Computed properties of AuAlMo2O8 (P2)

AuAlMo2O8 was built from AgAlMo2O8 (P2; itself made from FeWO4 by substitution) by replacing Ag by Au.

We optimised the atoms and lattice with plane-wave PBE in VASP, keeping the symmetry. We then ran the hybrid HSE06@PBE (GPAW) on the result. For comparison we relaxed it with the machine-learned potential PET-MAD-S 1.6.

Computing times, on virtual CPUs of a shared server
Method | k-points | One run
PBE (VASP) | 6×5×5 | not given
SCAN (VASP) | 6×5×5 | not given
HSE06@PBE (GPAW) | 3×3×3 | 2.5 min on 4 CPUs
PET-MAD-S 1.6 | n/a | under 1 s on 1 CPU
One run is the wall time to compute the 12-atom cell from scratch, at fixed geometry with those k-points, plus any analysis of its bands, orbitals and charges, which differs between methods.

The HSE06@PBE k-mesh misses a band edge, which was reached by a step of 0.23 eV along the PBE bands.

data_AuAlMo2O8
_symmetry_space_group_name_H-M 'P2'
_symmetry_Int_Tables_number 3
_cell_length_a 4.717
_cell_length_b 5.792
_cell_length_c 5.044
_cell_angle_alpha 90
_cell_angle_beta 90.88
_cell_angle_gamma 90
loop_
_atom_site_label
_atom_site_fract_x
_atom_site_fract_y
_atom_site_fract_z
O1 0.2396 0.3884 0.3887
O2 0.7554 0.6452 0.1832
O3 0.2556 0.8694 0.3174
O4 0.6858 0.0956 0.1883
Al1 0 0.6724 0.5
Mo1 0.5 0.1785 0.5
Mo2 0.5 0.8225 0
Au1 0 0.3294 0

Al has 6 O at 1.91 to 2.08 Å; Mo has 6 O at 1.81 to 2.31 Å; Au has 6 O at 2.23 to 2.36 Å.

Property | Method and value
Band gap (eV) | PBE gives 0.50, HSE06@PBE gives 1.58
Formation energy (eV/atom) | PBE gives −1.756
Volume per atom (Å³) | PBE gives 11.48, PET-MAD-S 1.6 gives 11.17
Highest TO phonon at Γ (cm⁻¹) | PBE gives 779, PET-MAD-S 1.6 gives 815

In PBE the gap is indirect; the valence edge is mainly Au d and O p; the conduction edge is mainly Mo d.

At 0 K, PBE finds it unstable, with imaginary vibration at the zone centre (down to 33i cm⁻¹).